Relaxed structures: GeSi2N4

In GeSi2N4, one Si atom in 8 (site 2 of 2) was replaced by B or Sb. All runs used one cell of 28 atoms, in which the atoms and the lattice relaxed.

B substituting for Si (site 2 of 2) in GeSi2N4 (Cc), 1 in 8, spin-polarized, relaxed in PBEsol (VASP):
28
Lattice="6.4921 -0.0027 -0.0171 -0.014 4.6338 4.6274 -0.0102 -4.6134 4.607" pbc="T T T"
Si 4.868 -0.588 0.584
Ge 1.618 -1.671 1.695
N 1.827 0.114 2.012
N 4.677 -0.269 2.333
N 6.321 1.993 2.28
N 0.164 -2.335 2.597
N 3.392 2.276 2.624
Si 3.217 0.565 2.952
Si 5.735 -1.157 3.464
Ge 3.199 -2.858 4.053
Ge 0.012 1.644 4.078
N 0.311 -0.132 4.4
N 1.451 2.647 4.547
N 6.3 -4.339 4.58
N 4.715 -1.999 4.563
N 2.93 0.225 4.658
N 4.995 2.316 4.918
N 1.756 -2.153 4.956
B 1.6 -0.579 5.198
Si 0.807 -3.39 5.732
Si 3.977 1.138 5.742
Ge 4.852 -1.698 6.345
N 5.046 0.093 6.636
N 1.41 -0.28 6.805
N 3.054 2.035 6.883
Si 0.011 0.575 7.47
Si 2.397 -1.121 7.992
N 3.417 -0.048 8.944

Sb substituting for Si (site 2 of 2) in GeSi2N4 (Cc), 1 in 8, spin-polarized, relaxed in PBEsol (VASP):
28
Lattice="6.5923 0.022 -0.0245 -0.0017 4.7142 4.7364 -0.0333 -4.7716 4.794" pbc="T T T"
Si 4.947 -0.595 0.616
Si 0.81 1.104 1.182
Ge 1.618 -1.798 1.829
N 1.853 0.045 2.134
N 6.442 2.111 2.242
N 4.694 -0.286 2.313
N 3.426 2.403 2.617
N 0.096 -2.387 2.759
Si 3.331 0.654 2.903
Si 5.637 -1.178 3.505
Si 2.473 3.503 3.637
Ge 3.284 -3.134 4.099
Ge 6.558 1.8 4.061
N -0.004 -0.035 4.384
N 3.359 0.411 4.618
N 4.69 -2.07 4.674
N 1.483 2.594 4.745
N 6.282 -4.46 4.845
N 1.754 -2.647 4.98
N 5.16 2.433 5.069
Sb 1.677 -0.626 5.429
Si 4.223 1.223 5.884
Ge 4.902 -1.723 6.486
N 5.175 0.094 6.858
N 3.132 1.965 7.035
N 1.377 -0.254 7.505
Si 6.527 0.631 7.873
N 3.522 -0.192 9.244
